Monoclinic Fe2V2O7 from first principles

This crystal was built from Cu2V2O7 (C2/c) by replacing Cu by Ni, then replacing Ni by Fe.

We optimised the atoms and lattice with plane-wave r2SCAN, keeping the symmetry. For comparison we relaxed it with PBEsol and the machine-learned potential PET-OMat-S.

Computing times, on virtual CPUs of a shared AMD EPYC server
Method | k-points | One run
r2SCAN | 7×7×4 | 2.4 min on 4 CPUs
PBEsol | 7×7×4 | 2.3 min on 2 CPUs
r2SCAN (second run) | 7×7×4 | 2.6 min on 2 CPUs
HSE12s | 7×7×4 | 5.7 min on 16 CPUs
HSE06 | 7×7×4 | 6.5 min on 16 CPUs
PET-OMat-S | n/a | under 1 s on 1 CPU
PBEsol+DMFT (w2dynamics) | 6×6×4 | not given
One run is the wall time to compute the 22-atom cell from scratch, at fixed geometry with those k-points, plus any analysis of its bands, orbitals and charges, which differs between methods. DMFT's k-points and times are for primitive cells, which can have fewer atoms, and one run covers its bands and all the iterations of its loop.

r2SCAN often misses the gap of magnetic compounds like this one. The density of states is a broadened average over interpolated bands, and can be 20% or more from the value at the Fermi level itself. Bulk Fe2V2O7 was computed with parallel spins. At its relaxed geometry under PBEsol, the lower of two antiparallel starts ends within 15 meV per magnetic atom, so the true order is left open.

Formation energy (eV/atom): r2SCAN gives −2.155, PBEsol gives −1.907
Spin moment per atom (μB): r2SCAN gives 0.73, PBEsol gives 0.73
Volume per atom (Å³): r2SCAN gives 13.15, PBEsol gives 13.15, PET-OMat-S gives 14.46
Bulk modulus (GPa): PET-OMat-S gives 75
Density of states within 0.4 eV of E_F (states/eV per atom): r2SCAN gives 0.37, PBEsol gives 0.46

It has no band gap in r2SCAN, and the states at the Fermi level are mainly Fe d and V d. Dynamical mean-field theory (PBEsol+DMFT in w2dynamics; U = 7.2 eV and J = 0.82 eV on Fe d; U = 5.8 eV and J = 0.64 eV on V d; a static U of 8 eV on O p) describes the paramagnet at 600 K. Such results depend on U and J, and a gap is typically 0.6 eV off. The paramagnet is an insulator, whose states are 93% V and Fe d just below the gap and 84% just above. It has a gap of about 1.2 eV and unscreened d moments of up to 3.7 μB.

At 0 K, PET-OMat-S finds no imaginary vibration at the zone centre.

{"space_group": "C2/c (No. 15)", "abc_angstrom": [7.348, 8.149, 10.254], "angles": [90, 109.53, 90], "sites": [["O", "4e", 0, 0.3013, 0.25], ["O", "8f", 0.112, 0.0958, 0.6059], ["O", "8f", 0.2831, 0.0739, 0.3861], ["O", "8f", 0.2867, 0.2254, 0.1336], ["V", "8f", 0.2452, 0.2483, 0.2908], ["Fe", "8f", 0.3315, 0.4271, 0.0203]]}